Relaxed structures: SnSi2O6

One point defect at a time was put into SnSi2O6: O vacancy (site 2 of 3); Si vacancy. The perfect cell has 36 atoms. Its lattice was held, and the atoms relaxed.

A neutral O vacancy (site 2 of 3) in SnSi2O6 (C2), 36-atom cell, relaxed in PBEsol (VASP):
35
Lattice="0.0357 4.8685 5.6862 0.0357 -4.8685 5.6862 9.2003 0 0.0556" pbc="T T T"
O 3.948 1.083 1.397
O 5.931 -1.149 1.876
O 1.402 1.111 2.081
Sn 4.536 -0.15 2.765
Sn 0.055 2.192 2.959
O 3.182 -1.28 3.573
O 7.844 0.981 3.582
O 0.607 -1.392 4.225
O 5.266 0.832 4.267
O 0.672 3.261 4.448
Si 2.091 -1.008 4.762
Si 6.757 1.193 4.788
Si 2.158 3.783 4.85
Si 6.888 -3.895 4.951
O 2.101 -4.375 5.254
O 2.109 0.552 5.256
O 6.794 2.75 5.253
O 6.892 -2.395 5.593
O 2.469 -1.902 6.078
O 7.133 0.242 6.06
O 2.688 2.962 6.165
Si 7.112 3.887 6.395
Si 2.485 -3.455 6.553
Si 2.522 1.393 6.61
Si 7.164 -1.248 6.713
O 8.536 3.538 7.139
O 3.968 0.908 7.174
O 8.643 -1.453 7.348
O 1.37 1.227 7.745
O 6.012 -1.41 7.856
Sn 9.153 2.331 8.55
Sn 4.642 -0.248 8.571
O 3.19 -1.333 9.268
O 8.002 0.991 9.391
O 5.409 0.758 10.041
